SmMn2Pd9 (R-3m)

The starting structure is that of CaMg2Ni9 (R-3m), with Ca replaced by Sm, Mg replaced by Mn, and Ni replaced by Pd.

VASP relaxed the atoms and the lattice in PBE, with PBE PAW potentials (Mn_pv, Pd, Sm_3), a 520 eV cutoff, Gaussian smearing of 0.1 eV and 6×6×6 k-points along the computed cell's own vectors. The spins are collinear and spin–orbit coupling is left out, so no moment has an orbital part. An atom's moment is the part within a sphere round it, so the atoms' moments needn't add up to the cell's. In a test, such moments on V to Ni lay typically 0.2 to 0.4 μB from measured ordered moments. In a test, a search of spin orders like the one below ended with antiparallel spins for three in four known antiferromagnets, and with parallel ones for seven in eight ferromagnets.

Computing times, on virtual CPUs of a shared server
Method | k-points | Work | Runs | Total CPU time
PBE (VASP) | 6×6×6 | 1 cell of 12 atoms, relaxed | 8 | 7.4 h
A total includes any relaxation, mostly from another method's geometry, and further runs for band edges, spin states, other properties or references, whose cells and meshes can differ.

A machine-learned potential finds that the relaxed structure, once disturbed, distorts and gains about 111 meV per atom or more. The 4f electrons of Sm are frozen in the core, as in Sm³⁺, so no computed moment includes theirs. By Hund's rules the free ion has 0.71 μB, from spin and orbit together, and a crystal's field can lower that. The PBE formation energy is against the pure elements, each relaxed by the same method, and has no fitted corrections. In a test on known compounds, such values lay typically 0.05 eV per atom from measured enthalpies, and over 0.18 in one case of ten. It doesn't show whether the crystal is stable against other compounds.

The crystal is trigonal (R-3m). Its 12-atom cell in JSON:
{"lattice_angstrom": [[-5.2628, 0.0, 0.0], [2.6314, -4.5577, 0.0], [2.6314, 1.5192, 8.743]], "species": ["Mn", "Mn", "Pd", "Pd", "Pd", "Pd", "Pd", "Pd", "Pd", "Pd", "Pd", "Sm"], "fractional": [[0.2985, 0.1492, 0.4477], [0.7015, 0.8508, 0.5523], [0.3278, 0.4105, 0.7383], [0.3278, 0.9173, 0.7383], [0.8209, 0.4105, 0.7383], [0.1791, 0.5895, 0.2617], [0.6722, 0.5895, 0.2617], [0.6722, 0.0827, 0.2617], [0.0, 0.5, 0.5], [0.6672, 0.3336, 0.0008], [0.3328, 0.6664, 0.9992], [0.0, 0.0, 0.0]]}

Spin moments in μB, without the 4f electrons of Sm, in the same order of atoms:
PBE: 4.22 −4.22 0.00 0.00 0.00 0.00 0.00 0.00 0.00 0.02 −0.02 0.00

Property | Method and value
Net spin moment of the 12-atom cell, without the 4f electrons of Sm | PBE gives 0.00 μB
Formation energy | PBE gives −0.236 eV/atom
Volume | PBE gives 17.48 Å³ per atom

In PBE the state given has antiparallel spins that cancel, and no gap or one of under 0.1 eV. Its spins started with sizes of 4 μB on Mn. The crystal was first relaxed from a start with parallel spins, and two other patterns of signs were then tried at that geometry. The lower lay 53 meV per atom of Mn below the first state, so it was relaxed in its turn and is the one given. The first had parallel spins, with a net moment of 9.78 μB for this cell. An order that wasn't tried may lie lower. The relaxation kept the symmetry of the atoms and their starting spins. Any distortions of under 0.02 Å were then averaged out.